Relaxed structures: W2SSe3

Sheets with different numbers of (001) layers were taken from layered W2SSe3, stacked as in the bulk. Indices refer to the conventional cell of the ordered crystal (P21/m). On the hexagonal axes of the simpler crystal in which S and Se aren't told apart, (001) is of the type {0001}. Each sheet stands free in vacuum, and its atoms and in-plane lattice relaxed.

W2SSe3 (P21/m), relaxed in PBE+D3(BJ) (VASP):
{"group": "P2_1/m", "cell": {"a": 5.623, "b": 3.248, "c": 12.683, "beta": 90.44}, "sites": [["S", "2e", 0.4107, 0.25, 0.1254], ["Se", "2e", 0.0858, 0.25, 0.6207], ["Se", "2e", 0.0913, 0.25, 0.8875], ["Se", "2e", 0.4147, 0.25, 0.3819], ["W", "2e", 0.0821, 0.25, 0.2461], ["W", "2e", 0.4246, 0.25, 0.7537]]}

A sheet of W2SSe3 (P21/m), 1 layer, relaxed in PBE+D3(BJ) (VASP):
6
Lattice="3.254 0 0 0 5.6317 0 0 0 16.4164" pbc="T T F"
Se 0.813 5.108 6.493
S 2.44 2.297 6.669
W 2.44 0.435 8.195
W 0.813 3.217 8.197
Se 2.44 2.297 9.918
Se 0.813 5.109 9.884

A sheet of W2SSe3 (P21/m), 2 layers, relaxed in PBE+D3(BJ) (VASP):
12
Lattice="3.2509 0 0 0 5.6262 0 0 0 22.8296" pbc="T T F"
Se 0.813 5.103 6.484
S 2.438 2.294 6.659
W 2.438 0.433 8.186
W 0.813 3.213 8.188
Se 2.438 2.294 9.908
Se 0.813 5.104 9.876
Se 0.813 3.23 12.922
Se 2.438 0.42 12.954
W 2.438 2.31 14.641
W 0.813 5.09 14.644
S 0.813 3.23 16.17
Se 2.438 0.421 16.346
